Relaxed structures: BaGe7P12

In BaGe7P12, a fraction x of the P atoms was replaced by As. Every composition used one cell of 20 atoms with 12 of these sites, and the atoms and the lattice relaxed.

BaGe7As3P9 (P1), relaxed in PBEsol (GPAW):
20
Lattice="0.0241 7.3514 3.1361 -6.3687 -3.6632 3.0578 6.397 -3.6519 3.129" pbc="T T T"
As -0.161 1.905 2.871
P -1.471 -1.101 2.954
P 1.749 -0.757 2.957
Ba 6.31 -3.65 3.133
P 2.845 -2.611 3.435
P -3.619 -1.122 3.436
Ge -1.058 -3.299 3.543
Ge 3.441 0.706 3.545
Ge -2.352 2.648 3.518
P 0.959 3.854 3.478
Ge 0.035 0.023 4.678
P -0.879 -3.812 5.844
Ge 2.42 -2.61 5.755
Ge -3.381 -0.693 5.75
Ge 1.145 3.353 5.783
P 3.693 1.165 5.852
As -2.903 2.673 5.917
P -1.682 0.737 6.385
P 1.556 1.158 6.386
As 0.246 -1.875 6.477

BaGe7As6P6 (P-1), relaxed in PBEsol (GPAW):
{"group": "P-1", "cell": {"a": 7.994, "b": 8.065, "c": 8.11, "alpha": 105.7, "beta": 105.78, "gamma": 105.95}, "sites": [["As", "2i", 0.2389, 0.4769, 0.2075], ["As", "2i", 0.2528, 0.124, 0.7091], ["As", "2i", 0.286, 0.7398, 0.8687], ["Ba", "1a", 0, 0, 0], ["Ge", "1h", 0.5, 0.5, 0.5], ["Ge", "2i", 0.0765, 0.4423, 0.6126], ["Ge", "2i", 0.3834, 0.9182, 0.5515], ["Ge", "2i", 0.45, 0.6187, 0.0784], ["P", "2i", 0.1289, 0.7166, 0.2728], ["P", "2i", 0.2111, 0.2504, 0.4804], ["P", "2i", 0.4808, 0.2121, 0.2543]]}

BaGe7As10P2 (P-1), relaxed in PBEsol (GPAW):
{"group": "P-1", "cell": {"a": 8.131, "b": 8.168, "c": 8.178, "alpha": 106.02, "beta": 105.43, "gamma": 106.07}, "sites": [["As", "2i", 0.12, 0.2618, 0.7182], ["As", "2i", 0.2422, 0.2069, 0.4738], ["As", "2i", 0.2598, 0.7088, 0.1328], ["As", "2i", 0.2809, 0.8746, 0.737], ["As", "2i", 0.4736, 0.2438, 0.2038], ["Ba", "1a", 0, 0, 0], ["Ge", "1h", 0.5, 0.5, 0.5], ["Ge", "2i", 0.0807, 0.6124, 0.4457], ["Ge", "2i", 0.383, 0.5503, 0.9241], ["Ge", "2i", 0.4473, 0.0785, 0.6147], ["P", "2i", 0.2153, 0.4811, 0.2562]]}

BaGe7As12 (R-3), relaxed in PBEsol (GPAW):
{"group": "R-3", "cell": {"a": 13.115, "c": 9.557}, "sites": [["As", "18f", 0.0157, 0.4385, 0.7021], ["As", "18f", 0.0643, 0.1658, 0.6911], ["Ba", "3a", 0, 0, 0], ["Ge", "3b", 0, 0, 0.5], ["Ge", "18f", 0.0308, 0.5989, 0.0465]]}
